Crystal record: PtPdNi (C2/m)

PtPdNi was modelled from CoPdNi (C2/m) by replacing Co by Pt.

How was it computed?
The geometry is from r2SCAN (VASP, 500 eV cutoff) under symmetry constraints. Values from PBEsol (VASP) and the machine-learned potential PET-OMat-S follow a separate relaxation.

Computing times, on virtual CPUs of a shared Intel Xeon server
Method | k-points | One run
r2SCAN (VASP) | 14×7×14 | not given
PBEsol (VASP) | 14×7×14 | not given
MS-PBEl (VASP) | 14×7×14 | not given
PET-OMat-S | n/a | under 1 s on 1 CPU
PBEsol+DMFT (w2dynamics) | 14×6×14 | 18 min on 8 CPUs
One run is the wall time to compute the 6-atom cell from scratch, at fixed geometry with those k-points, plus any analysis of its bands, orbitals and charges, which differs between methods. DMFT's k-points and times are for primitive cells, which can have fewer atoms, and one run covers its bands and all the iterations of its loop.

r2SCAN tends to overstate a metal's moments. The density of states is a broadened average over interpolated bands, and can be 20% or more from the value at the Fermi level itself. The spins were started parallel, and another order may lie lower.

Where are the atoms?
Monoclinic, C2/m (No. 12), with a = 11.671 Å, b = 2.727 Å, c = 5.437 Å, β = 104.8°
Pt 4i (0.0001, 0, 0.246)
Ni 4i (0.6633, 0, 0.075)
Pd 4i (0.3248, 0, 0.395)

What is known of its stability?
At 0 K, PET-OMat-S finds no imaginary vibration in a supercell of 48 atoms.

What does the calculation predict?
Property | r2SCAN | PBEsol | PET-OMat-S
Formation energy (eV/atom) | −0.052 | −0.006 | −0.021
Spin moment per atom (μB) | 0.52 | 0.45 | n/a
Volume per atom (Å³) | 13.94 | 13.48 | 14.04
Bulk modulus (GPa) | n/a | n/a | 196
Density of states at E_F (states/eV per atom) | 0.79 | 1.62 | n/a

It has no band gap in r2SCAN, and the states at the Fermi level are mainly Ni d, Pd d and Pt d. Dynamical mean-field theory (PBEsol+DMFT in w2dynamics; U = 8.5 eV and J = 0.93 eV on Ni d; U = 5.1 eV and J = 0.7 eV on Pd d) describes the paramagnet at 600 K. Such results depend on U and J. The paramagnet is a Fermi liquid. It has a mass enhancement of 1.8 and no large unscreened d moment.